Trigonal MgHgBe2Te4 from first principles

MgHgBe2Te4 was built from MgHgZn2Te4 (R3m; itself made from ZnTe by substitution) by replacing Zn by Be.

We optimised the atoms and lattice with plane-wave HSE06, keeping the symmetry. We then ran the hybrid PBE0 on the result. For comparison we relaxed it with r2SCAN and the machine-learned potential MACE-MPA-0+D3(BJ).

Computing times, on virtual CPUs of a shared AMD EPYC server
Method | k-points | One run
HSE06 | 7×7×7 | 56 s on 8 CPUs
r2SCAN | 7×7×7 | 92 s on 1 CPU
r2SCAN (second run) | 7×7×7 | 49 s on 1 CPU
PBE0 | 4×4×4 | 65 s on 2 CPUs
MACE-MPA-0+D3(BJ) | n/a | under 1 s on 1 CPU
One run is the wall time to compute the 8-atom cell from scratch, at fixed geometry with those k-points, plus any analysis of its bands, orbitals and charges, which differs between methods.

Spin-orbit coupling is left out of the properties listed below, though the crystal holds Hg and Te. PBE0 is a global hybrid on PBE. PBE0 typically makes a semiconductor's gap 0.5 eV too wide.

The crystal is trigonal (R3m). Its primitive cell in fractional coordinates:
a, b, c = 4.257, 4.257, 14.533 Å; α, β, γ = 90°, 98.42°, 120°
Mg 0.7419 0.8709 0.6128
Be 0.2415 0.1207 0.3622
Be 0.7603 0.3802 0.1405
Te 0.8707 0.9353 0.806
Te 0.3542 0.1771 0.5313
Te 0.8736 0.4368 0.3104
Te 0.3934 0.6967 0.0901
Hg 0.2645 0.6322 0.8967

Mg has 4 Te at 2.72 to 2.77 Å; Be has 4 Te at 2.42 to 2.57 Å; Hg has 4 Te at 2.77 to 2.78 Å.

Method | Band gap (eV) | Formation energy (eV/atom) | Volume per atom (Å³) | Harmonic-mean hole mass (m_e)
HSE06 | 1.67 | −0.485 | 28.10 | 0.29
r2SCAN | 1.28 | −0.457 | 28.34 | 0.29
MACE-MPA-0+D3(BJ) | n/a | −0.275 | 27.64 | n/a
PBE0 | 2.33 | n/a | n/a | n/a

In HSE06 the gap is direct.

At 0 K, MACE-MPA-0+D3(BJ) finds a vibration that is very soft or unstable.